Relaxed structures: NbRuPt2

In NbRuPt2, one Ru atom in 8 was replaced by Co, Mo or Ir. All runs used one cell of 32 atoms, in which the atoms and the lattice relaxed.

NbRuPt2 (P4/mmm), relaxed in PBEsol:
{"group": "P4/mmm", "cell": {"a": 3.846, "c": 4.029}, "sites": [["Nb", "1a", 0, 0, 0], ["Pt", "2e", 0, 0.5, 0.5], ["Ru", "1c", 0.5, 0.5, 0]]}

NbRuPt2 (P4/mmm), relaxed in HSE06:
{"group": "P4/mmm", "cell": {"a": 3.843, "c": 4.042}, "sites": [["Nb", "1a", 0, 0, 0], ["Pt", "2e", 0, 0.5, 0.5], ["Ru", "1c", 0.5, 0.5, 0]]}

NbRuPt2 (P4/mmm), relaxed in HSE12:
{"group": "P4/mmm", "cell": {"a": 3.837, "c": 4.037}, "sites": [["Nb", "1a", 0, 0, 0], ["Pt", "2e", 0, 0.5, 0.5], ["Ru", "1c", 0.5, 0.5, 0]]}

Co substituting for Ru in NbRuPt2 (P4/mmm), 1 in 8, spin-polarized, relaxed in PBEsol:
{"group": "I4/mmm", "cell": {"a": 10.865, "c": 8.034}, "sites": [["Co", "2a", 0, 0, 0], ["Nb", "8i", 0, 0.2491, 0], ["Nb", "8j", 0, 0.25, 0.5], ["Pt", "16k", 0.1252, 0.3748, 0.25], ["Pt", "16m", 0.1244, 0.1244, 0.2475], ["Ru", "2b", 0, 0, 0.5], ["Ru", "4c", 0, 0.5, 0], ["Ru", "8h", 0.2498, 0.2498, 0.5]]}

Co substituting for Ru in NbRuPt2 (P4/mmm), 1 in 8, spin-polarized, relaxed in r2SCAN (doubtful):
{"group": "I4/mmm", "cell": {"a": 10.924, "c": 8.093}, "sites": [["Co", "2a", 0, 0, 0], ["Nb", "8i", 0, 0.2517, 0], ["Nb", "8j", 0, 0.249, 0.5], ["Pt", "16k", 0.1253, 0.3747, 0.25], ["Pt", "16m", 0.1246, 0.1246, 0.2463], ["Ru", "2b", 0, 0, 0.5], ["Ru", "4c", 0, 0.5, 0], ["Ru", "8h", 0.2498, 0.2498, 0]]}

Mo substituting for Ru in NbRuPt2 (P4/mmm), 1 in 8, relaxed in PBEsol:
{"group": "I4/mmm", "cell": {"a": 10.882, "c": 8.08}, "sites": [["Mo", "2a", 0, 0, 0], ["Nb", "8i", 0, 0.2509, 0], ["Nb", "8j", 0, 0.2499, 0.5], ["Pt", "16k", 0.1253, 0.3747, 0.25], ["Pt", "16m", 0.1253, 0.1253, 0.2501], ["Ru", "2b", 0, 0, 0.5], ["Ru", "4c", 0, 0.5, 0], ["Ru", "8h", 0.2494, 0.2494, 0]]}

Mo substituting for Ru in NbRuPt2 (P4/mmm), 1 in 8, relaxed in r2SCAN:
{"group": "I4/mmm", "cell": {"a": 10.933, "c": 8.138}, "sites": [["Mo", "2a", 0, 0, 0], ["Nb", "8i", 0, 0.2511, 0], ["Nb", "8j", 0, 0.2499, 0.5], ["Pt", "16k", 0.1253, 0.3747, 0.25], ["Pt", "16m", 0.1253, 0.1253, 0.25], ["Ru", "2b", 0, 0, 0.5], ["Ru", "4c", 0, 0.5, 0], ["Ru", "8h", 0.2493, 0.2493, 0]]}

Ir substituting for Ru in NbRuPt2 (P4/mmm), 1 in 8, relaxed in PBEsol:
{"group": "I4/mmm", "cell": {"a": 10.894, "c": 8.051}, "sites": [["Ir", "2a", 0, 0, 0], ["Nb", "8i", 0, 0.2519, 0], ["Nb", "8j", 0, 0.25, 0.5], ["Pt", "16k", 0.1249, 0.3751, 0.25], ["Pt", "16m", 0.1252, 0.1252, 0.2502], ["Ru", "2b", 0, 0, 0.5], ["Ru", "4c", 0, 0.5, 0], ["Ru", "8h", 0.2496, 0.2496, 0.5]]}

Ir substituting for Ru in NbRuPt2 (P4/mmm), 1 in 8, relaxed in r2SCAN:
{"group": "I4/mmm", "cell": {"a": 10.945, "c": 8.106}, "sites": [["Ir", "2a", 0, 0, 0], ["Nb", "8i", 0, 0.2519, 0], ["Nb", "8j", 0, 0.25, 0.5], ["Pt", "16k", 0.1249, 0.3751, 0.25], ["Pt", "16m", 0.1252, 0.1252, 0.2503], ["Ru", "2b", 0, 0, 0.5], ["Ru", "4c", 0, 0.5, 0], ["Ru", "8h", 0.2496, 0.2496, 0.5]]}

Ir substituting for Ru in NbRuPt2 (P4/mmm), 1 in 8, relaxed in HSE06:
{"group": "I4/mmm", "cell": {"a": 10.888, "c": 8.073}, "sites": [["Ir", "2a", 0, 0, 0], ["Nb", "8i", 0, 0.252, 0], ["Nb", "8j", 0, 0.2501, 0.5], ["Pt", "16k", 0.1249, 0.3751, 0.25], ["Pt", "16m", 0.1252, 0.1252, 0.2505], ["Ru", "2b", 0, 0, 0.5], ["Ru", "4c", 0, 0.5, 0], ["Ru", "8h", 0.2496, 0.2496, 0.5]]}

Ir substituting for Ru in NbRuPt2 (P4/mmm), 1 in 8, relaxed in HSE12:
{"group": "I4/mmm", "cell": {"a": 10.872, "c": 8.062}, "sites": [["Ir", "2a", 0, 0, 0], ["Nb", "8i", 0, 0.2519, 0], ["Nb", "8j", 0, 0.2501, 0.5], ["Pt", "16k", 0.1248, 0.3752, 0.25], ["Pt", "16m", 0.1253, 0.1253, 0.2506], ["Ru", "2b", 0, 0, 0.5], ["Ru", "4c", 0, 0.5, 0], ["Ru", "8h", 0.2497, 0.2497, 0.5]]}
